Crystal record: HfPO4 (Cm)

HfPO4 was built from HfAsO4 (Cm) by replacing As by P.

Method
We optimised the atoms and lattice with plane-wave r2SCAN in our DFT code, keeping the symmetry. We then ran the hybrid HSE06 (VASP) on the result. For comparison we relaxed it with PBEsol (our DFT code).

Computing times, on virtual CPUs of a shared AMD EPYC server
Method | k-points | One run
r2SCAN (our DFT code) | 5×5×4 | 79 s on 1 CPU
PBEsol (our DFT code) | 5×5×4 | 40 s on 1 CPU
r2SCAN (our DFT code, second run) | 5×5×4 | 44 s on 1 CPU
MN15-L (VASP) | 5×5×4 | not given
DD-RSH-CAM (VASP) | 3×3×2 | not given
HSE06 (VASP) | 3×3×2 | not given
HSE06+BSE (VASP) | 5×5×4 | not given
One run is the wall time to compute the 12-atom cell from scratch, at fixed geometry with those k-points, plus any analysis of its bands, orbitals and charges, which differs between methods. One run of DD-RSH-CAM (VASP) leaves out the run for its permittivity. The time of a method with +BSE in its name includes its semilocal bands and screening, but not the run whose gap it borrows.

The formation energy's elemental references include orthorhombic P.

Structure
data_HfPO4
_symmetry_space_group_name_H-M 'Cm'
_symmetry_Int_Tables_number 8
_cell_length_a 8.527
_cell_length_b 6.544
_cell_length_c 6.157
_cell_angle_alpha 90
_cell_angle_beta 109.1
_cell_angle_gamma 90
loop_
_atom_site_label
_atom_site_fract_x
_atom_site_fract_y
_atom_site_fract_z
O1 0.981 0 0.3291
O2 0.7647 0 0.8461
O3 0.27 0 0.6161
O4 0.2609 0 0.13
O5 0.0346 0.1802 0.7062
O6 0.0049 0.3242 0.0656
P1 0.4527 0 0.22
P2 0.0864 0 0.5793
Hf1 0.0031 0 0.0076
Hf2 0.5298 0 0.7798

Properties
Property | r2SCAN | HSE06 | PBEsol
Band gap (eV) | 4.46 | 5.40 | 3.99
Formation energy (eV/atom) | −2.976 | n/a | −2.807
Volume per atom (Å³) | 13.53 | n/a | 13.51
Mean static permittivity | 10.0 | n/a | 10.4
Bulk modulus (GPa) | n/a | n/a | 89
Harmonic-mean electron mass (m_e) | 1.306 | n/a | 1.258

In r2SCAN the gap is indirect; the valence edge is mainly O p and P p; the conduction edge is mainly Hf d. The hybrid DD-RSH-CAM in the program VASP disagrees on the band gap, giving 6.91 eV. Excitons were added by the Bethe-Salpeter equation (HSE06+BSE, in VASP), on PBEsol bands moved rigidly to the gap of HSE06. In tests, such excitons' binding energies lay up to 35% above those of published calculations. The ions are held still. In a polar crystal their screening weakens the real binding, at times severalfold if it is well under 1 eV. The equation's k-mesh and limited bands can put its refractive index 5% off, or 10% near the absorption edge. HSE06's gap is often 1 to 3 eV too narrow in a wide-gap crystal, and about 1 eV in a thin film, which puts the excitons too low by as much, and an index up to 15% too high. In HSE06+BSE, the lowest direct exciton's binding energy is 0.78 eV, the lowest bright exciton's energy is 4.69 eV and the mean refractive index at 589 nm is 1.99. The binding energy counts from the smallest direct gap, and that exciton is bright.

Stability
At 0 K, r2SCAN finds no imaginary vibration at the zone centre.